Computed properties of Ru3Co3Ni2 (Immm)

Ru3Co3Ni2 was modelled from Fe3Co3Ni2 (Immm) by replacing Fe by Ru.

Our DFT code relaxed the cell in PBEsol, with our DFT code's soft PAW datasets, plane waves to 420 eV, Gaussian smearing of 0.1 eV. That geometry also served for TASK (VASP).

Computing times, on virtual CPUs of a shared AMD EPYC server
Method | k-points | One run
PBEsol (our DFT code) | 12×12×12 | 2.4 min on 2 CPUs
TASK (VASP) | 12×12×12 | not given
PBEsol+DMFT (w2dynamics) | 10×10×10 | not given
One run is the wall time to compute the 8-atom cell from scratch, at fixed geometry with those k-points, plus any analysis of its bands, orbitals and charges, which differs between methods. DMFT's k-points and times are for primitive cells, which can have fewer atoms, and one run covers its bands and all the iterations of its loop.

The cell's proportions changed by 28% as it relaxed. TASK is a meta-GGA for band gaps, whose exchange depends strongly on the kinetic energy density, with LDA correlation. The density of states is a broadened average over interpolated bands, and can be 20% or more from the value at the Fermi level itself. Bulk Ru3Co3Ni2 was computed with parallel spins. At its relaxed geometry under PBEsol, the lower of two antiparallel starts ends within 15 meV per magnetic atom, so the true order is left open.

The crystal is orthorhombic (Immm). Its primitive cell in extended XYZ format, in Å:
8
Lattice="-3.551 0 0 0 3.58 0 1.7755 -1.79 -7.2079" pbc="T T T"
Ru 0 0 0
Ru 0 1.79 -1.829
Ru -1.776 0 -5.379
Co -1.776 1.79 0
Co 0 1.79 -5.422
Co -1.776 0 -1.786
Ni -1.776 1.79 -3.587
Ni 0 0 -3.621

Formation energy (eV/atom): PBEsol gives 0.140
Spin moment per atom (μB): PBEsol gives 0.42, TASK gives 1.14
Volume per atom (Å³): PBEsol gives 11.45
Bulk modulus (GPa): PBEsol gives 272
Density of states at E_F (states/eV per atom): PBEsol gives 1.39, TASK gives 1.18
Shear modulus (GPa): PBEsol gives 144
Debye temperature from elasticity (K): PBEsol gives 537
Highest phonon at Γ (cm⁻¹): PBEsol gives 251

It has no band gap in PBEsol, and the states at the Fermi level are mainly Co d, Ru d and Ni d. r2SCAN in our DFT code has no result, as it relaxes the crystal to another structure. The hybrid HSE06 in our DFT code has no result, as it relaxes the crystal to another structure. Dynamical mean-field theory (PBEsol+DMFT in w2dynamics; U = 7.3 eV and J = 0.88 eV on Co d; U = 8.5 eV and J = 0.93 eV on Ni d; U = 4.7 eV and J = 0.62 eV on Ru d) describes the paramagnet at 600 K. Such results depend on U and J. The paramagnet is a Fermi liquid. It has a mass enhancement of 1.6 and no large unscreened d moment.

At 0 K, PBEsol finds no imaginary vibration at the zone centre. In PBEsol it is unstable against its elements.